Relaxed structures from a DFT study of InP (F-43m) with Cd on 3.12% of the In sites (6.1×10²⁰ cm⁻³); periodic array of neutral dopants, at the undoped r2SCAN+rVV10 lattice

They can include metastable forms, forms that only their symmetry keeps from distorting, and reference structures, such as a clean host or a free molecule. Many lattices were held, and may come from another functional.

A doped cell (1 Cd, 31 In and 32 P atoms), relaxed in r2SCAN on the undoped crystal's lattice:
64
Lattice="11.7714 0 0 0 11.7714 0 0 0 11.7714" pbc="T T T"
In 2.93 2.931 0.022
In 5.886 5.883 0.003
In 11.769 5.885 0.004
In 8.837 8.838 0.02
In 5.886 11.77 0.003
Cd 11.77 11.767 0.004
P 1.468 1.469 1.472
P 7.363 1.468 1.475
P 4.417 4.416 1.474
P 10.299 4.407 1.474
P 1.47 7.361 1.474
P 7.352 7.352 1.474
P 4.407 10.298 1.473
P 10.299 10.299 1.473
In 2.931 0.018 2.934
In 0.019 2.931 2.935
In 5.886 2.938 2.943
In 2.939 5.885 2.943
In 8.83 5.884 2.942
In 5.883 8.829 2.942
In 11.75 8.837 2.934
In 8.839 11.749 2.937
P 4.417 1.469 4.421
P 10.299 1.47 4.412
P 1.47 4.416 4.422
P 7.355 4.413 4.416
P 4.412 7.356 4.416
P 10.298 7.351 4.421
P 1.47 10.299 4.41
P 7.351 10.297 4.422
In 2.939 2.937 5.891
In 8.829 2.94 5.886
In 5.884 5.885 5.887
In 11.768 5.884 5.888
In 2.938 8.83 5.885
In 8.83 8.829 5.89
In -0.001 11.769 5.888
In 5.884 11.769 5.888
P 1.47 1.467 7.367
P 7.35 1.471 7.355
P 4.413 4.413 7.36
P 10.298 4.417 7.356
P 1.47 7.352 7.354
P 7.356 7.355 7.36
P 4.416 10.297 7.356
P 10.299 10.299 7.366
In 8.837 0.02 8.841
In 5.883 2.939 8.835
In 11.749 2.929 8.842
In 2.938 5.884 8.833
In 8.829 5.885 8.835
In 0.017 8.837 8.84
In 5.887 8.83 8.833
In 2.931 11.747 8.843
P 4.407 1.469 10.304
P 10.3 1.467 10.305
P 1.468 4.407 10.302
P 7.353 4.415 10.304
P 4.418 7.351 10.302
P 10.299 7.362 10.303
P 1.468 10.297 10.305
P 7.362 10.3 10.302
In 8.839 2.929 11.757
In 2.932 8.835 11.754
